Relaxed structures: NbSiC2

Biaxial strain was applied to NbSiC2 in the (0001) plane. Positive strain is tensile. Indices refer to the conventional cell of the ordered crystal (P3m1). The atoms and the rest of the lattice relaxed, so that the only stress is the imposed one.

NbSiC2 (P3m1), relaxed in PBE (VASP):
{"group": "P3m1", "cell": {"a": 3.222, "c": 16.53}, "sites": [["C", "1a", 0, 0, 0.3902], ["C", "1a", 0, 0, 0.8721], ["C", "1b", "1/3", "2/3", 0.2058], ["C", "1b", "1/3", "2/3", 0.5396], ["C", "1c", "2/3", "1/3", 0.0547], ["C", "1c", "2/3", "1/3", 0.69], ["Nb", "1a", 0, 0, 0.9986], ["Nb", "1b", "1/3", "2/3", 0.3368], ["Nb", "1c", "2/3", "1/3", 0.8229], ["Si", "1a", 0, 0, 0.5052], ["Si", "1b", "1/3", "2/3", 0.6583], ["Si", "1c", "2/3", "1/3", 0.1721]]}

NbSiC2 (P3m1), -1.6% biaxial strain in the (0001) plane, relaxed in PBE (VASP):
{"group": "P3m1", "cell": {"a": 3.17, "c": 16.702}, "sites": [["C", "1a", 0, 0, 0.3913], ["C", "1a", 0, 0, 0.8734], ["C", "1b", "1/3", "2/3", 0.206], ["C", "1b", "1/3", "2/3", 0.5399], ["C", "1c", "2/3", "1/3", 0.0564], ["C", "1c", "2/3", "1/3", 0.6895], ["Nb", "1a", 0, 0, 0.9983], ["Nb", "1b", "1/3", "2/3", 0.3358], ["Nb", "1c", "2/3", "1/3", 0.8212], ["Si", "1a", 0, 0, 0.5052], ["Si", "1b", "1/3", "2/3", 0.6572], ["Si", "1c", "2/3", "1/3", 0.1721]]}

NbSiC2 (P3m1), -0.8% biaxial strain in the (0001) plane, relaxed in PBE (VASP):
{"group": "P3m1", "cell": {"a": 3.196, "c": 16.616}, "sites": [["C", "1a", 0, 0, 0.3908], ["C", "1a", 0, 0, 0.8727], ["C", "1b", "1/3", "2/3", 0.2059], ["C", "1b", "1/3", "2/3", 0.5397], ["C", "1c", "2/3", "1/3", 0.0555], ["C", "1c", "2/3", "1/3", 0.6897], ["Nb", "1a", 0, 0, 0.9984], ["Nb", "1b", "1/3", "2/3", 0.3363], ["Nb", "1c", "2/3", "1/3", 0.8221], ["Si", "1a", 0, 0, 0.5052], ["Si", "1b", "1/3", "2/3", 0.6577], ["Si", "1c", "2/3", "1/3", 0.1721]]}

NbSiC2 (P3m1), +0.8% biaxial strain in the (0001) plane, relaxed in PBE (VASP):
{"group": "P3m1", "cell": {"a": 3.248, "c": 16.447}, "sites": [["C", "1a", 0, 0, 0.3897], ["C", "1a", 0, 0, 0.8716], ["C", "1b", "1/3", "2/3", 0.2057], ["C", "1b", "1/3", "2/3", 0.5395], ["C", "1c", "2/3", "1/3", 0.0539], ["C", "1c", "2/3", "1/3", 0.6902], ["Nb", "1a", 0, 0, 0.9987], ["Nb", "1b", "1/3", "2/3", 0.3373], ["Nb", "1c", "2/3", "1/3", 0.8238], ["Si", "1a", 0, 0, 0.5051], ["Si", "1b", "1/3", "2/3", 0.6587], ["Si", "1c", "2/3", "1/3", 0.1721]]}

NbSiC2 (P3m1), +1.6% biaxial strain in the (0001) plane, relaxed in PBE (VASP):
{"group": "P3m1", "cell": {"a": 3.274, "c": 16.364}, "sites": [["C", "1a", 0, 0, 0.3891], ["C", "1a", 0, 0, 0.8711], ["C", "1b", "1/3", "2/3", 0.2057], ["C", "1b", "1/3", "2/3", 0.5394], ["C", "1c", "2/3", "1/3", 0.0532], ["C", "1c", "2/3", "1/3", 0.6904], ["Nb", "1a", 0, 0, 0.9989], ["Nb", "1b", "1/3", "2/3", 0.3377], ["Nb", "1c", "2/3", "1/3", 0.8246], ["Si", "1a", 0, 0, 0.505], ["Si", "1b", "1/3", "2/3", 0.6591], ["Si", "1c", "2/3", "1/3", 0.172]]}

NbSiC2 (P3m1), +1.6% biaxial strain in the (0001) plane, other dimensions held, relaxed in PBE (VASP):
{"group": "P3m1", "cell": {"a": 3.274, "c": 16.531}, "sites": [["C", "1a", 0, 0, 0.3893], ["C", "1a", 0, 0, 0.8714], ["C", "1b", "1/3", "2/3", 0.2058], ["C", "1b", "1/3", "2/3", 0.5396], ["C", "1c", "2/3", "1/3", 0.0533], ["C", "1c", "2/3", "1/3", 0.6907], ["Nb", "1a", 0, 0, 0.9987], ["Nb", "1b", "1/3", "2/3", 0.3375], ["Nb", "1c", "2/3", "1/3", 0.8245], ["Si", "1a", 0, 0, 0.5048], ["Si", "1b", "1/3", "2/3", 0.6588], ["Si", "1c", "2/3", "1/3", 0.1718]]}
